TiSn4S10 (P-3m1)

This crystal was modelled from ZrSn4S10 (P-3m1; itself made from SnS2 by substitution) by replacing Zr by Ti.

PBE+D3(BJ): plane-wave DFT (VASP), gave the structure
GLLB-SC: DFT with a model potential (GPAW), at the PBE+D3(BJ) geometry
MACE-MPA-0+D3(BJ): machine-learned potential, relaxed for itself

Computing times, on virtual CPUs of a shared server
Method | k-points | One run
PBE+D3(BJ) (VASP) | 8×8×1 | not given
GLLB-SC (GPAW) | 8×8×1 | 2.5 min on 2 CPUs
MACE-MPA-0+D3(BJ) | n/a | under 1 s on 1 CPU
One run is the wall time to compute the 15-atom cell from scratch, at fixed geometry with those k-points, plus any analysis of its bands, orbitals and charges, which differs between methods.

The formation energy's elemental references include the S8 molecule.

Property | Method and value
Band gap (eV) | PBE+D3(BJ) gives 0.42, GLLB-SC gives 1.12
Formation energy (eV/atom) | PBE+D3(BJ) gives −0.683, MACE-MPA-0+D3(BJ) gives −0.700
Volume per atom (Å³) | PBE+D3(BJ) gives 21.71, MACE-MPA-0+D3(BJ) gives 21.47
Bulk modulus (GPa) | MACE-MPA-0+D3(BJ) gives 45
Harmonic-mean electron mass (m_e) | GLLB-SC gives 1.018

In PBE+D3(BJ) the gap is indirect; the valence edge is mainly S p; the conduction edge is mainly Ti d.

At 0 K, MACE-MPA-0+D3(BJ) finds it unstable, with imaginary vibration in a supercell of 60 atoms (down to 60i cm⁻¹).

The crystal is trigonal (P-3m1). Its primitive cell in extended XYZ format, in Å:
15
Lattice="1.8075 -3.1306 0 1.8075 3.1306 0 0 0 28.7775" pbc="T T T"
S 1.807 1.044 27.335
S 1.807 -1.044 1.443
S 1.807 1.044 4.436
S 1.807 -1.044 7.309
S 1.807 1.044 10.3
S 1.807 -1.044 13.069
S 1.807 1.044 15.709
S 1.807 -1.044 18.477
S 1.807 1.044 21.469
S 1.807 -1.044 24.342
Ti 0 0 14.389
Sn 0 0 25.838
Sn 0 0 2.939
Sn 0 0 8.805
Sn 0 0 19.973